Relaxed structures: PbHgTe2

Biaxial strain was applied to PbHgTe2 in the (0001) plane. Positive strain is tensile. Indices refer to the conventional cell of the ordered crystal (R3m). The atoms and the rest of the lattice relaxed, so that the only stress is the imposed one.

PbHgTe2 (R3m), +1.2% biaxial strain in the (0001) plane, relaxed in r2SCAN+D3(BJ) (VASP):
{"group": "R3m", "cell": {"a": 4.621, "c": 25.135}, "sites": [["Hg", "3a", 0, 0, 0.125], ["Pb", "3a", 0, 0, 0.003], ["Te", "3a", 0, 0, 0.6107], ["Te", "3a", 0, 0, 0.819]]}

PbHgTe2 (R3m), +1.2% biaxial strain in the (0001) plane, relaxed in PBE+D3(BJ) (VASP):
{"group": "R3m", "cell": {"a": 4.628, "c": 24.631}, "sites": [["Hg", "3a", 0, 0, 0.874], ["Pb", "3a", 0, 0, 0.9982], ["Te", "3a", 0, 0, 0.1776], ["Te", "3a", 0, 0, 0.3926]]}

PbHgTe2 (R3m), +2.4% biaxial strain in the (0001) plane, relaxed in r2SCAN+D3(BJ) (VASP):
{"group": "R3m", "cell": {"a": 4.676, "c": 24.844}, "sites": [["Hg", "3a", 0, 0, 0.1265], ["Pb", "3a", 0, 0, 0.0024], ["Te", "3a", 0, 0, 0.6106], ["Te", "3a", 0, 0, 0.8182]]}

PbHgTe2 (R3m), +2.4% biaxial strain in the (0001) plane, relaxed in PBE+D3(BJ) (VASP):
{"group": "R3m", "cell": {"a": 4.683, "c": 24.372}, "sites": [["Hg", "3a", 0, 0, 0.8724], ["Pb", "3a", 0, 0, 0.9988], ["Te", "3a", 0, 0, 0.1784], ["Te", "3a", 0, 0, 0.3927]]}

PbHgTe2 (R3m), +3.6% biaxial strain in the (0001) plane, relaxed in r2SCAN+D3(BJ) (VASP):
{"group": "R3m", "cell": {"a": 4.731, "c": 24.537}, "sites": [["Hg", "3a", 0, 0, 0.872], ["Pb", "3a", 0, 0, 0.9982], ["Te", "3a", 0, 0, 0.1826], ["Te", "3a", 0, 0, 0.3895]]}

PbHgTe2 (R3m), +3.6% biaxial strain in the (0001) plane, relaxed in PBE+D3(BJ) (VASP):
{"group": "R3m", "cell": {"a": 4.738, "c": 24.089}, "sites": [["Hg", "3a", 0, 0, 0.8708], ["Pb", "3a", 0, 0, 0.9994], ["Te", "3a", 0, 0, 0.1792], ["Te", "3a", 0, 0, 0.3929]]}

PbHgTe2 (R3m), +3.6% biaxial strain in the (0001) plane, other dimensions held, relaxed in r2SCAN+D3(BJ) (VASP):
{"group": "R3m", "cell": {"a": 4.731, "c": 25.428}, "sites": [["Hg", "3a", 0, 0, 0.8732], ["Pb", "3a", 0, 0, 0.9976], ["Te", "3a", 0, 0, 0.184], ["Te", "3a", 0, 0, 0.3875]]}

PbHgTe2 (R3m), +3.6% biaxial strain in the (0001) plane, other dimensions held, relaxed in PBE+D3(BJ) (VASP):
{"group": "R3m", "cell": {"a": 4.738, "c": 24.88}, "sites": [["Hg", "3a", 0, 0, 0.8715], ["Pb", "3a", 0, 0, 0.9991], ["Te", "3a", 0, 0, 0.1801], ["Te", "3a", 0, 0, 0.3915]]}
